Relaxed structures: MgCd2Hg2Te5

In MgCd2Hg2Te5, one Cd atom in 6 (site 2 of 2) was replaced by Zn, In or Sb. All runs used one cell of 30 atoms, in which the atoms and the lattice relaxed.

MgCd2Hg2Te5 (Cm), relaxed in r2SCAN:
{"group": "Cm", "cell": {"a": 8.025, "b": 4.634, "c": 19.033, "beta": 98.1}, "sites": [["Cd", "2a", 0.0997, 0.5, 0.7998], ["Cd", "2a", 0.4003, 0, 0.2019], ["Hg", "2a", 0.0005, 0, 0.0006], ["Hg", "2a", 0.1994, 0, 0.5978], ["Mg", "2a", 0.3004, 0.5, 0.4013], ["Te", "2a", 0.0499, 0.5, 0.649], ["Te", "2a", 0.1488, 0, 0.4463], ["Te", "2a", 0.2505, 0.5, 0.2525], ["Te", "2a", 0.3508, 0, 0.0513], ["Te", "2a", 0.4497, 0.5, 0.8495]]}

MgCd2Hg2Te5 (Cm), relaxed in PBEsol:
{"group": "Cm", "cell": {"a": 7.954, "b": 4.593, "c": 18.864, "beta": 98.11}, "sites": [["Cd", "2a", 0.0999, 0.5, 0.7986], ["Cd", "2a", 0.4002, 0, 0.2], ["Hg", "2a", 0.3004, 0.5, 0.4015], ["Hg", "2a", 0.4996, 0.5, 0.9995], ["Mg", "2a", 0.1996, 0, 0.5989], ["Te", "2a", 0.0503, 0, 0.1505], ["Te", "2a", 0.1494, 0.5, 0.949], ["Te", "2a", 0.2498, 0, 0.7486], ["Te", "2a", 0.3508, 0.5, 0.5528], ["Te", "2a", 0.45, 0, 0.3506]]}

MgCd2Hg2Te5 (Cm), relaxed in r2SCAN+D4:
{"group": "Cm", "cell": {"a": 7.992, "b": 4.615, "c": 18.949, "beta": 98.11}, "sites": [["Cd", "2a", 0.0997, 0.5, 0.7998], ["Cd", "2a", 0.4002, 0, 0.2019], ["Hg", "2a", 0.0005, 0, 0.0006], ["Hg", "2a", 0.1994, 0, 0.5977], ["Mg", "2a", 0.3005, 0.5, 0.4014], ["Te", "2a", 0.0499, 0.5, 0.649], ["Te", "2a", 0.1488, 0, 0.4462], ["Te", "2a", 0.2505, 0.5, 0.2525], ["Te", "2a", 0.3508, 0, 0.0513], ["Te", "2a", 0.4497, 0.5, 0.8495]]}

MgCd2Hg2Te5 (Cm), relaxed in HSE06:
{"group": "Cm", "cell": {"a": 8.025, "b": 4.633, "c": 19.028, "beta": 98.09}, "sites": [["Cd", "2a", 0.0993, 0.5, 0.7983], ["Cd", "2a", 0.4001, 0, 0.2003], ["Hg", "2a", 0.3006, 0.5, 0.402], ["Hg", "2a", 0.4997, 0.5, 0.9993], ["Mg", "2a", 0.1997, 0, 0.5987], ["Te", "2a", 0.0501, 0, 0.1503], ["Te", "2a", 0.1497, 0.5, 0.9491], ["Te", "2a", 0.2491, 0, 0.7475], ["Te", "2a", 0.3512, 0.5, 0.5532], ["Te", "2a", 0.4505, 0, 0.3514]]}

Zn substituting for Cd (site 2 of 2) in MgCd2Hg2Te5 (Cm), 1 in 6, relaxed in r2SCAN:
30
Lattice="-0.0005 -7.9907 -0.0007 -6.9195 3.9949 0.0013 2.3092 -1.3332 -18.7528" pbc="T T T"
Hg 0.006 -5.293 -18.696
Hg -2.275 -1.35 -18.695
Hg 2.28 -1.355 -18.696
Te -2.301 -6.661 -17.781
Te -4.609 -2.668 -17.78
Te 0.002 -2.665 -17.629
Cd -4.614 -2.664 -14.953
Zn 0 -2.664 -14.961
Cd -2.307 1.332 -14.953
Te -2.196 -3.931 -14.084
Te -0.001 -0.128 -14.084
Te -4.724 0.064 -14.084
Mg -2.284 -3.982 -11.276
Mg -4.63 0.009 -11.276
Mg 0 -0.027 -11.276
Te -4.594 -5.319 -10.416
Te 0.002 -5.348 -10.417
Te -2.321 -1.324 -10.406
Hg -4.605 -5.325 -7.566
Hg 0.002 -5.335 -7.567
Hg -2.309 -1.33 -7.55
Te -2.305 -6.657 -6.576
Te -4.614 -2.667 -6.575
Te 0.006 -2.667 -6.593
Cd 0.006 -2.667 -3.752
Cd -2.308 -6.65 -3.735
Cd -4.621 -2.667 -3.734
Te -2.305 -3.983 -2.789
Te -4.607 -0.004 -2.789
Te -0.01 -0.008 -2.789

Zn substituting for Cd (site 2 of 2) in MgCd2Hg2Te5 (Cm), 1 in 6, relaxed in PBEsol:
30
Lattice="-0.0009 -7.9217 -0.001 -6.8591 3.9601 0.002 2.2903 -1.3223 -18.5891" pbc="T T T"
Hg 0.007 -5.253 -18.535
Hg -2.258 -1.337 -18.534
Hg 2.266 -1.341 -18.535
Te -2.28 -6.604 -17.628
Te -4.567 -2.646 -17.627
Te 0.004 -2.643 -17.493
Cd -4.574 -2.641 -14.825
Zn 0 -2.641 -14.848
Cd -2.287 1.321 -14.825
Te -2.178 -3.898 -13.979
Te 0 -0.126 -13.979
Te -4.682 0.062 -13.979
Mg -2.262 -3.948 -11.182
Mg -4.589 0.009 -11.181
Mg 0.001 -0.028 -11.182
Te -4.553 -5.274 -10.309
Te 0.003 -5.303 -10.31
Te -2.3 -1.313 -10.298
Hg -4.565 -5.28 -7.486
Hg 0.002 -5.289 -7.486
Hg -2.288 -1.32 -7.47
Te -2.284 -6.6 -6.511
Te -4.573 -2.645 -6.51
Te 0.007 -2.645 -6.528
Cd -2.288 -6.593 -3.699
Cd -4.581 -2.644 -3.698
Cd 0.005 -2.644 -3.715
Te -2.285 -3.95 -2.765
Te -4.568 -0.004 -2.765
Te -0.009 -0.007 -2.765

Zn substituting for Cd (site 2 of 2) in MgCd2Hg2Te5 (Cm), 1 in 6, relaxed in r2SCAN+D4:
30
Lattice="-0.0005 -7.957 -0.0006 -6.8902 3.9781 0.0013 2.2994 -1.3275 -18.6683" pbc="T T T"
Hg 0.007 -5.27 -18.611
Hg -2.265 -1.345 -18.611
Hg 2.27 -1.35 -18.611
Te -2.291 -6.632 -17.701
Te -4.589 -2.658 -17.7
Te 0.002 -2.654 -17.549
Cd -4.595 -2.653 -14.883
Zn -0.001 -2.652 -14.893
Cd -2.297 1.327 -14.883
Te -2.187 -3.914 -14.02
Te -0.001 -0.128 -14.02
Te -4.705 0.064 -14.02
Mg -2.274 -3.965 -11.225
Mg -4.61 0.009 -11.225
Mg -0.001 -0.027 -11.225
Te -4.575 -5.297 -10.372
Te 0.002 -5.325 -10.373
Te -2.312 -1.318 -10.36
Hg -4.585 -5.303 -7.534
Hg 0.002 -5.313 -7.534
Hg -2.3 -1.325 -7.516
Te 0.006 -2.656 -6.564
Te -2.295 -6.629 -6.545
Te -4.595 -2.656 -6.545
Cd -2.298 -6.621 -3.717
Cd -4.603 -2.657 -3.717
Cd 0.006 -2.656 -3.736
Te -2.295 -3.965 -2.777
Te -4.587 -0.004 -2.776
Te -0.011 -0.008 -2.777

Zn substituting for Cd (site 2 of 2) in MgCd2Hg2Te5 (Cm), 1 in 6, relaxed in HSE06:
30
Lattice="0.0004 -7.9914 -0.0002 -6.9215 3.9961 0.0004 2.308 -1.3325 -18.7514" pbc="T T T"
Hg 0.003 -5.299 -18.697
Hg -2.282 -1.346 -18.696
Hg 2.283 -1.349 -18.697
Te -2.305 -6.659 -17.786
Te -4.613 -2.665 -17.786
Te 0 -2.664 -17.653
Cd -4.613 -2.664 -14.954
Zn 0.001 -2.664 -14.967
Cd -2.306 1.332 -14.954
Te -2.202 -3.936 -14.078
Te 0.001 -0.12 -14.078
Te -4.717 0.059 -14.078
Mg -2.287 -3.982 -11.272
Mg -4.633 0.011 -11.272
Mg -0.002 -0.024 -11.272
Te -4.599 -5.318 -10.403
Te 0 -5.345 -10.403
Te -2.323 -1.323 -10.396
Hg -4.609 -5.325 -7.558
Hg 0.001 -5.333 -7.559
Hg -2.311 -1.33 -7.548
Te -2.306 -6.657 -6.584
Te -4.616 -2.665 -6.584
Te 0.003 -2.665 -6.597
Cd 0.006 -2.667 -3.751
Cd -2.306 -6.653 -3.739
Cd -4.62 -2.667 -3.739
Te -2.305 -3.985 -2.787
Te -4.608 -0.004 -2.787
Te -0.008 -0.007 -2.787

In substituting for Cd (site 2 of 2) in MgCd2Hg2Te5 (Cm), 1 in 6, relaxed in r2SCAN:
30
Lattice="0.0042 -8.0928 0.0001 -7.0149 4.05 -0.0003 2.3377 -1.3497 -18.7419" pbc="T T T"
Hg -4.652 -5.385 -18.73
Hg 0.006 -5.416 -18.73
Hg -2.362 -1.333 -18.74
Te -2.333 -6.74 -17.817
Te -4.675 -2.697 -17.817
Te -0.004 -2.694 -17.824
Cd -2.333 -6.742 -15.006
Cd -4.674 -2.697 -15.007
In 0.005 -2.7 -14.955
Te 0.002 -8.053 -14.008
Te -2.371 -4.063 -14.008
Te -4.638 -0.019 -14.007
Mg -2.335 -4.045 -11.161
Mg -4.669 -0.001 -11.158
Mg 0 -0.001 -11.161
Te 0.004 -5.394 -10.383
Te -2.333 -1.35 -10.374
Te -4.677 2.699 -10.383
Hg -4.673 -5.385 -7.476
Hg -0.005 -5.398 -7.475
Hg -2.332 -1.35 -7.461
Te -4.679 -2.69 -6.604
Te 0.005 -2.7 -6.605
Te -2.345 1.352 -6.604
Cd -2.333 -6.737 -3.76
Cd -4.678 -2.699 -3.76
Cd 0.003 -2.699 -3.762
Te -2.337 -4.04 -2.84
Te -4.673 0.001 -2.847
Te -0.005 -0.001 -2.84

In substituting for Cd (site 2 of 2) in MgCd2Hg2Te5 (Cm), 1 in 6, relaxed in PBEsol:
30
Lattice="0.0046 -8.0215 0.0001 -6.9537 4.0147 -0.0002 2.3175 -1.338 -18.5722" pbc="T T T"
Hg 0.007 -5.367 -18.564
Hg -4.612 -5.338 -18.564
Te -2.312 -6.681 -17.665
Te -4.634 -2.673 -17.665
Te -0.004 -2.671 -17.682
Cd -2.314 -6.681 -14.881
Cd -4.635 -2.672 -14.881
In 0.004 -2.675 -14.83
Te 0 -7.973 -13.893
Te -2.359 -4.03 -13.893
Te -4.592 -0.022 -13.892
Mg -2.314 -4.009 -11.061
Mg -4.627 -0.001 -11.058
Mg 0.001 -0.001 -11.061
Te 0.004 -5.347 -10.269
Te -2.312 -1.338 -10.26
Te -4.636 2.675 -10.269
Hg -0.003 -5.351 -7.399
Hg -4.632 -5.338 -7.399
Hg -2.312 -1.338 -7.386
Te -4.638 -2.666 -6.536
Te 0.006 -2.676 -6.537
Te -2.325 1.34 -6.536
Cd -2.311 -6.679 -3.722
Cd -4.635 -2.675 -3.722
Cd 0.004 -2.675 -3.723
Te -2.316 -4.005 -2.815
Te -4.631 0.001 -2.821
Te -0.004 -0.001 -2.815
Hg -4.657 0.016 0.001

In substituting for Cd (site 2 of 2) in MgCd2Hg2Te5 (Cm), 1 in 6, relaxed in r2SCAN+D4:
30
Lattice="0.0045 -8.061 0.0001 -6.9878 4.0344 -0.0002 2.3288 -1.3445 -18.6476" pbc="T T T"
Hg -4.635 -5.365 -18.635
Hg 0.007 -5.393 -18.635
Hg -2.352 -1.328 -18.645
Te -2.324 -6.714 -17.73
Te -4.657 -2.687 -17.73
Te -0.005 -2.683 -17.734
Cd -2.324 -6.715 -14.93
Cd -4.656 -2.686 -14.93
In 0.005 -2.689 -14.876
Te 0.002 -8.021 -13.936
Te -2.363 -4.047 -13.936
Te -4.619 -0.019 -13.935
Mg -2.325 -4.029 -11.102
Mg -4.651 -0.001 -11.099
Mg 0 -0.001 -11.102
Te 0.004 -5.373 -10.333
Te -2.324 -1.344 -10.323
Te -4.659 2.688 -10.333
Hg -4.655 -5.363 -7.439
Hg -0.005 -5.377 -7.439
Hg -2.323 -1.345 -7.422
Te -4.661 -2.679 -6.572
Te 0.006 -2.69 -6.573
Te -2.337 1.347 -6.572
Cd -2.323 -6.71 -3.74
Cd -4.659 -2.689 -3.74
Cd 0.004 -2.689 -3.742
Te -2.328 -4.024 -2.827
Te -4.654 0.001 -2.835
Te -0.005 -0.002 -2.827

In substituting for Cd (site 2 of 2) in MgCd2Hg2Te5 (Cm), 1 in 6, relaxed in HSE06:
30
Lattice="0.0008 -8.0728 0.0003 -6.9925 4.0371 -0.0007 2.3294 -1.3449 -18.8567" pbc="T T T"
Te -4.663 -2.689 -17.91
Te -0.001 -2.69 -17.926
Te -2.333 1.347 -17.91
Cd -2.33 -6.726 -15.089
Cd -4.662 -2.691 -15.089
In 0.001 -2.692 -15.062
Te -0.001 -8.047 -14.083
Te -2.353 -4.047 -14.084
Te -4.638 -0.013 -14.083
Mg -2.33 -4.034 -11.242
Mg -4.662 0.001 -11.242
Mg -0.001 -0.001 -11.242
Te -4.66 -5.38 -10.435
Te 0 -5.383 -10.435
Te -2.332 -1.344 -10.431
Hg 0 -5.381 -7.548
Hg -2.329 -1.346 -7.543
Hg -4.663 2.692 -7.549
Te -4.663 -2.69 -6.636
Te 0.001 -2.691 -6.632
Te -2.332 1.347 -6.636
Cd -2.331 -6.722 -3.785
Cd -4.666 -2.692 -3.785
Cd 0.004 -2.693 -3.781
Te -2.332 -4.032 -2.849
Te -4.658 -0.001 -2.849
Te -0.005 -0.001 -2.849
Hg -2.33 -4.063 -0.004
Hg -6.968 -4.022 -0.004
Hg -4.684 0.014 -0.004

Sb substituting for Cd (site 2 of 2) in MgCd2Hg2Te5 (Cm), 1 in 6, spin-polarized, relaxed in r2SCAN:
30
Lattice="0.013 -8.0611 -0.0616 -7.0006 4.0418 0.1233 2.5795 -1.4893 -19.0401" pbc="T T T"
Hg -1.964 -1.55 -18.874
Te 0.5 -2.973 -18.423
Te -1.939 -6.914 -17.988
Te -4.294 -2.91 -17.926
Sb 0.301 -2.858 -15.54
Cd -2.137 -6.648 -15.133
Cd -4.624 -2.871 -15.072
Te -4.451 -0.115 -14.194
Te 0.064 -8.044 -14.096
Te -2.314 -4.08 -14.034
Mg 0.042 -8.039 -11.313
Mg -2.33 -4.063 -11.252
Mg -4.669 0.011 -11.299
Te 0.042 -5.361 -10.482
Te -2.325 -1.342 -10.494
Te -4.662 2.659 -10.359
Hg 0.081 -5.375 -7.613
Hg -2.302 -1.355 -7.634
Hg -4.63 2.633 -7.49
Te 0.033 -2.703 -6.656
Te -4.591 -2.717 -6.629
Te -2.267 1.308 -6.629
Cd 0.115 -2.751 -3.814
Cd -4.551 -2.685 -3.796
Cd -2.275 1.257 -3.796
Te 0.133 -8.097 -3.004
Te -2.234 -4.113 -2.942
Te -4.571 -0.046 -2.736
Hg -2.195 -4.287 -0.125
Hg -6.698 -4.002 -0.063

Sb substituting for Cd (site 2 of 2) in MgCd2Hg2Te5 (Cm), 1 in 6, spin-polarized, relaxed in PBEsol (doubtful):
30
Lattice="0.0407 -8.0183 -0.0311 -7.0051 4.0444 0.0622 2.4612 -1.421 -18.6794" pbc="T T T"
Hg -2.165 -1.415 -18.573
Te 0.245 -2.806 -17.905
Te -2.121 -6.75 -17.738
Te -4.487 -2.76 -17.707
Sb 0.251 -2.81 -15.006
Cd -2.199 -6.598 -14.946
Cd -4.658 -2.768 -14.915
Te 0.028 -7.941 -13.915
Te -2.381 -4.025 -13.884
Te -4.401 -0.124 -13.912
Mg 0.063 -8.01 -11.105
Mg -2.304 -4.021 -11.074
Mg -4.626 0.006 -11.065
Te 0.046 -5.337 -10.306
Te -2.3 -1.337 -10.278
Te -4.668 2.676 -10.244
Hg 0.061 -5.35 -7.442
Hg -2.29 -1.343 -7.416
Hg -4.649 2.669 -7.38
Te -4.619 -2.662 -6.551
Te 0.032 -2.683 -6.552
Te -2.312 1.334 -6.551
Cd -4.596 -2.652 -3.742
Cd 0.089 -2.716 -3.741
Cd -2.309 1.309 -3.742
Te 0.083 -8.038 -2.919
Te -2.27 -4.025 -2.887
Te -4.605 -0.006 -2.749
Hg -2.252 -4.118 -0.083
Hg -6.832 -3.962 -0.052

Sb substituting for Cd (site 2 of 2) in MgCd2Hg2Te5 (Cm), 1 in 6, spin-polarized, relaxed in r2SCAN+D4:
30
Lattice="0.0113 -8.02 -0.0668 -6.9625 4.0198 0.1337 2.5875 -1.4939 -18.9743" pbc="T T T"
Hg -1.903 -1.572 -18.791
Te 0.552 -2.99 -18.39
Te -1.886 -6.906 -17.912
Te -4.227 -2.921 -17.845
Sb 0.288 -2.837 -15.523
Cd -2.117 -6.616 -15.072
Cd -4.593 -2.866 -15.005
Te -4.441 -0.107 -14.152
Te 0.071 -8.021 -14.037
Te -2.282 -4.058 -13.97
Mg 0.042 -7.996 -11.266
Mg -4.654 0.016 -11.269
Mg -2.318 -4.045 -11.199
Te -2.319 -1.332 -10.466
Te 0.044 -5.332 -10.441
Te -4.636 2.641 -10.307
Hg 0.087 -5.346 -7.582
Hg -2.292 -1.348 -7.62
Hg -4.603 2.611 -7.448
Te -4.559 -2.708 -6.6
Te 0.03 -2.688 -6.629
Te -2.248 1.295 -6.6
Cd -4.514 -2.669 -3.779
Cd 0.121 -2.741 -3.799
Cd -2.259 1.237 -3.779
Te 0.144 -8.058 -3.002
Te -2.214 -4.103 -2.935
Te -4.541 -0.05 -2.71
Hg -2.163 -4.294 -0.132
Hg -6.628 -3.986 -0.065

Sb substituting for Cd (site 2 of 2) in MgCd2Hg2Te5 (Cm), 1 in 6, spin-polarized, relaxed in HSE06:
30
Lattice="0.0123 -8.0543 -0.0643 -6.9937 4.0378 0.1286 2.5875 -1.4939 -19.0587" pbc="T T T"
Hg -1.969 -1.546 -18.915
Te 0.498 -2.97 -18.404
Te -1.923 -6.914 -18.018
Te -4.279 -2.918 -17.954
Sb 0.32 -2.867 -15.535
Cd -2.115 -6.657 -15.15
Cd -4.597 -2.88 -15.086
Te -4.429 -0.125 -14.207
Te 0.083 -8.038 -14.109
Te -2.302 -4.093 -14.044
Mg 0.038 -8.023 -11.334
Mg -2.337 -4.061 -11.27
Mg -4.663 0.01 -11.31
Te 0.039 -5.35 -10.485
Te -2.322 -1.342 -10.49
Te -4.664 2.655 -10.357
Hg 0.08 -5.375 -7.633
Hg -2.295 -1.358 -7.639
Hg -4.622 2.633 -7.504
Te 0.04 -2.706 -6.671
Te -4.584 -2.716 -6.638
Te -2.263 1.304 -6.638
Cd 0.118 -2.75 -3.826
Cd -4.543 -2.696 -3.798
Cd -2.26 1.259 -3.798
Te 0.137 -8.097 -2.996
Te -2.224 -4.11 -2.932
Te -4.558 -0.051 -2.743
Hg -2.189 -4.258 -0.114
Hg -6.711 -4.016 -0.05
